Relaxed structures: NbPtCu4

In NbPtCu4, a fraction x of the Cu atoms was replaced by Ni. Every composition used one cell of 6 atoms with 4 of these sites, and the atoms and the lattice relaxed.

NbPtCu3Ni (R3m), relaxed in PBEsol (VASP):
{"group": "R3m", "cell": {"a": 4.733, "c": 11.601}, "sites": [["Cu", "9b", 0.0008, 0.5004, 0.1255], ["Nb", "3a", 0, 0, 0.9999], ["Ni", "3a", 0, 0, 0.6257], ["Pt", "3a", 0, 0, 0.2479]]}

NbPtCu2Ni2 (Imm2), relaxed in PBEsol (VASP):
{"group": "Imm2", "cell": {"a": 4.696, "b": 4.743, "c": 6.641}, "sites": [["Cu", "4c", 0.2489, 0, 0.3765], ["Nb", "2a", 0, 0, 0.9953], ["Ni", "4d", 0, 0.2506, 0.6268], ["Pt", "2b", 0, 0.5, 0.2481]]}

NbPtCuNi3 (R3m), relaxed in PBEsol (VASP):
{"group": "R3m", "cell": {"a": 4.696, "c": 11.451}, "sites": [["Cu", "3a", 0, 0, 0.6239], ["Nb", "3a", 0, 0, 0.0026], ["Ni", "9b", 0.167, 0.3339, 0.4577], ["Pt", "3a", 0, 0, 0.2503]]}

NbPtNi4 (F-43m), relaxed in PBEsol (VASP):
{"group": "F-43m", "cell": {"a": 6.601}, "sites": [["Nb", "4a", 0, 0, 0], ["Ni", "16e", 0.1249, 0.1249, 0.3751], ["Pt", "4d", 0.25, 0.25, 0.75]]}
